Crystal record: MgCdSnSiO6 (R3)

MgCdSnSiO6 was built from MgCdSn2O6 (R3; itself made from CdSnO3 by substitution) by replacing 50% of the Sn by Si in an ordered pattern.

PBEsol: plane-wave DFT (VASP), gave the structure
HSE06: hybrid DFT (our DFT code), at the PBEsol geometry
SevenNet-0: machine-learned potential, relaxed for itself

Computing times, on virtual CPUs of a shared Intel Xeon (Granite Rapids) server
Method | k-points | One run
PBEsol (VASP) | 6×6×6 | not given
r2SCAN (our DFT code) | 6×6×6 | 51 s on 1 CPU
HSE06 (our DFT code) | 3×3×3 | 59 s on 1 CPU
SevenNet-0 | n/a | under 1 s on 1 CPU
One run is the wall time to compute the 10-atom cell from scratch, at fixed geometry with those k-points, plus any analysis of its bands, orbitals and charges, which differs between methods.

The crystal is trigonal (R3). Its primitive cell in extended XYZ format, in Å:
10
Lattice="2.5654 1.4811 4.6734 -2.5654 1.4811 4.6734 0 -2.9623 4.6734" pbc="T T T"
O 1.009 -1.843 5.893
O -0.654 -1.644 8.002
O 1.751 0.256 8.002
O -2.101 0.048 5.893
O 1.092 1.796 5.893
O -1.097 1.389 8.002
Mg 0 0 9.012
Cd 0 0 5.267
Si 0 0 2.181
Sn 0 0 11.954

Mg has 6 O at 2.04 to 2.23 Å; Cd has 6 O at 2.19 to 2.43 Å; Si has 6 O at 1.79 to 1.87 Å.

At 0 K, PBEsol finds no imaginary vibration at the zone centre. Its PBEsol energy of mixing from MgCdSn2O6 and MgCdSi2O6 in the R3 structure is +20 meV/atom.

Property | Method and value
Band gap (eV) | PBEsol gives 2.33, HSE06 gives 4.05
Formation energy (eV/atom) | PBEsol gives −2.143, SevenNet-0 gives −2.034
Volume per atom (Å³) | PBEsol gives 10.65, SevenNet-0 gives 11.09
Mean static permittivity | PBEsol gives 11.7
Bulk modulus (GPa) | PBEsol gives 152, SevenNet-0 gives 136
Harmonic-mean electron mass (m_e) | PBEsol gives 0.296

In PBEsol the gap is nearly direct; the valence edge is mainly O p; the conduction edge is mainly O s, Sn s and O p.